Relaxed structures: AuIn4

One point defect at a time was put into AuIn4: Au vacancy; In vacancy (12-fold site). The perfect cell has 25 atoms. Its lattice was held, and the atoms relaxed.

A neutral Au vacancy in AuIn4 (I4/mmm), 25-atom cell, relaxed in r2SCAN:
{"group": "I4/m", "cell": {"a": 7.531, "c": 21.141}, "sites": [["Au", "8h", 0.1377, 0.2676, 0.5], ["In", "4e", 0, 0, 0.1833], ["In", "4e", 0, 0, 0.4114], ["In", "16i", 0.0732, 0.3069, 0.0811], ["In", "16i", 0.094, 0.2939, 0.3027]]}

A neutral Au vacancy in AuIn4 (I4/mmm), 25-atom cell, relaxed in PBEsol:
{"group": "I4/m", "cell": {"a": 7.489, "c": 20.813}, "sites": [["Au", "8h", 0.1227, 0.2824, 0.5], ["In", "4e", 0, 0, 0.1874], ["In", "4e", 0, 0, 0.4132], ["In", "16i", 0.0861, 0.304, 0.0816], ["In", "16i", 0.0959, 0.2964, 0.3044]]}

A neutral In vacancy (12-fold site) in AuIn4 (I4/mmm), 25-atom cell, relaxed in r2SCAN:
{"group": "I4", "cell": {"a": 7.531, "c": 21.141}, "sites": [["Au", "2a", 0, 0, 0.6067], ["Au", "8c", 0.089, 0.3083, 0.0996], ["In", "2a", 0, 0, 0.0178], ["In", "2a", 0, 0, 0.1817], ["In", "2a", 0, 0, 0.4001], ["In", "8c", 0.0861, 0.2993, 0.9037], ["In", "8c", 0.0998, 0.2987, 0.6868], ["In", "8c", 0.1034, 0.2905, 0.5159], ["In", "8c", 0.1281, 0.2982, 0.2937]]}

A neutral In vacancy (12-fold site) in AuIn4 (I4/mmm), 25-atom cell, relaxed in PBEsol:
{"group": "I4", "cell": {"a": 7.489, "c": 20.813}, "sites": [["Au", "2a", 0, 0, 0.6043], ["Au", "8c", 0.0928, 0.3078, 0.1002], ["In", "2a", 0, 0, 0.0183], ["In", "2a", 0, 0, 0.1829], ["In", "2a", 0, 0, 0.4012], ["In", "8c", 0.0915, 0.2975, 0.9038], ["In", "8c", 0.1016, 0.2974, 0.6866], ["In", "8c", 0.1027, 0.2939, 0.5154], ["In", "8c", 0.1195, 0.3021, 0.2937]]}
